Relaxed structures: K2TaNbO6

In K2TaNbO6, every K atom was replaced by Li, Na or Rb. Each began in the structure of K2TaNbO6, and the atoms and the lattice relaxed within its symmetry.

Li2TaNbO6 (Fm-3m), unstable to distortion according to a learned potential, relaxed in PBE (VASP):
{"group": "Fm-3m", "cell": {"a": 7.914}, "sites": [["Li", "8c", 0.25, 0.25, 0.25], ["Nb", "4b", 0, 0, 0.5], ["O", "24e", 0, 0, 0.2503], ["Ta", "4a", 0, 0, 0]]}

Rb2TaNbO6 (Fm-3m), held on the lattice of K2TaNbO6, relaxed in PBE (VASP):
{"group": "Fm-3m", "cell": {"a": 8.054}, "sites": [["Nb", "4a", 0, 0, 0], ["O", "24e", 0, 0, 0.2499], ["Rb", "8c", 0.25, 0.25, 0.25], ["Ta", "4b", 0, 0, 0.5]]}
